Relaxed structures: NiSi

Films of NiSi with (001) faces were cut to different thicknesses. Each has the bulk's composition, and bare surfaces. The in-plane lattice was held at the bulk's, and all atoms relaxed.

The (001) surface of NiSi (P213), 13.4 Å film, relaxed in r2SCAN:
24
Lattice="4.4649 0 0 0 4.4649 0 0 0 25.0715" pbc="T T F"
Si 2.905 2.995 6.504
Ni 0.631 3.87 6.736
Si 0.633 1.642 7.082
Ni 2.856 0.706 7.456
Ni 3.824 2.839 8.805
Si 1.589 3.726 8.765
Si 3.794 0.645 9.576
Ni 1.569 1.522 9.702
Si 2.917 2.899 10.985
Ni 0.662 3.77 10.969
Ni 2.898 0.655 11.887
Si 0.677 1.52 11.857
Ni 3.8 2.887 13.185
Si 1.556 3.752 13.215
Si 3.78 0.667 14.086
Ni 1.571 1.538 14.102
Ni 0.663 3.755 15.369
Si 2.903 2.878 15.496
Ni 2.873 0.606 16.267
Si 0.644 1.494 16.307
Ni 3.842 2.938 17.615
Si 1.6 3.875 17.989
Ni 1.602 1.637 18.336
Si 3.792 0.763 18.567

The (001) surface of NiSi (P213), 13.4 Å film, relaxed in PBEsol:
24
Lattice="4.4682 0 0 0 4.4682 0 0 0 25.0715" pbc="T T F"
Si 2.897 3.002 6.502
Ni 0.616 3.868 6.742
Si 0.629 1.635 7.084
Ni 2.848 0.711 7.451
Ni 3.823 2.842 8.806
Si 1.583 3.73 8.767
Si 3.8 0.648 9.566
Ni 1.573 1.523 9.699
Si 2.92 2.904 10.988
Ni 0.66 3.771 10.969
Ni 2.899 0.657 11.885
Si 0.678 1.517 11.855
Ni 3.803 2.892 13.187
Si 1.556 3.751 13.217
Si 3.782 0.67 14.083
Ni 1.574 1.536 14.102
Ni 0.661 3.758 15.372
Si 2.902 2.882 15.505
Ni 2.879 0.608 16.265
Si 0.651 1.496 16.305
Ni 3.854 2.945 17.62
Si 1.605 3.869 17.987
Ni 1.618 1.634 18.329
Si 3.805 0.768 18.569
